Relaxed structures: HfTiB4

In HfTiB4, one Ti atom in 4 was replaced by V, Nb or Ag. All runs used one cell of 24 atoms, in which the atoms and the lattice relaxed.

V substituting for Ti in HfTiB4 (P6/mmm), 1 in 4, relaxed in r2SCAN (VASP):
{"group": "P6/mmm", "cell": {"a": 6.158, "c": 6.653}, "sites": [["B", "4h", "1/3", "2/3", 0.2639], ["B", "12o", 0.1661, 0.3322, 0.2638], ["Hf", "1a", 0, 0, 0], ["Hf", "3f", 0, 0.5, 0], ["Ti", "3g", 0, 0.5, 0.5], ["V", "1b", 0, 0, 0.5]]}

V substituting for Ti in HfTiB4 (P6/mmm), 1 in 4, relaxed in PBEsol (VASP):
{"group": "P6/mmm", "cell": {"a": 6.143, "c": 6.584}, "sites": [["B", "4h", "1/3", "2/3", 0.2646], ["B", "12o", 0.1661, 0.3322, 0.2645], ["Hf", "1a", 0, 0, 0], ["Hf", "3f", 0, 0.5, 0], ["Ti", "3g", 0, 0.5, 0.5], ["V", "1b", 0, 0, 0.5]]}

Nb substituting for Ti in HfTiB4 (P6/mmm), 1 in 4, relaxed in r2SCAN (VASP):
{"group": "P6/mmm", "cell": {"a": 6.186, "c": 6.727}, "sites": [["B", "4h", "1/3", "2/3", 0.2618], ["B", "12o", 0.1675, 0.335, 0.2593], ["Hf", "1a", 0, 0, 0], ["Hf", "3f", 0, 0.5, 0], ["Nb", "1b", 0, 0, 0.5], ["Ti", "3g", 0, 0.5, 0.5]]}

Nb substituting for Ti in HfTiB4 (P6/mmm), 1 in 4, relaxed in PBEsol (VASP):
{"group": "P6/mmm", "cell": {"a": 6.17, "c": 6.66}, "sites": [["B", "4h", "1/3", "2/3", 0.2625], ["B", "12o", 0.1675, 0.3351, 0.26], ["Hf", "1a", 0, 0, 0], ["Hf", "3f", 0, 0.5, 0], ["Nb", "1b", 0, 0, 0.5], ["Ti", "3g", 0, 0.5, 0.5]]}

Ag substituting for Ti in HfTiB4 (P6/mmm), 1 in 4, relaxed in r2SCAN (VASP):
{"group": "P6/mmm", "cell": {"a": 6.204, "c": 6.809}, "sites": [["Ag", "1b", 0, 0, 0.5], ["B", "4h", "1/3", "2/3", 0.2572], ["B", "12o", 0.1693, 0.3387, 0.2535], ["Hf", "1a", 0, 0, 0], ["Hf", "3f", 0, 0.5, 0], ["Ti", "3g", 0, 0.5, 0.5]]}

Ag substituting for Ti in HfTiB4 (P6/mmm), 1 in 4, relaxed in PBEsol (VASP):
{"group": "P6/mmm", "cell": {"a": 6.186, "c": 6.728}, "sites": [["Ag", "1b", 0, 0, 0.5], ["B", "4h", "1/3", "2/3", 0.2589], ["B", "12o", 0.1693, 0.3386, 0.2545], ["Hf", "1a", 0, 0, 0], ["Hf", "3f", 0, 0.5, 0], ["Ti", "3g", 0, 0.5, 0.5]]}
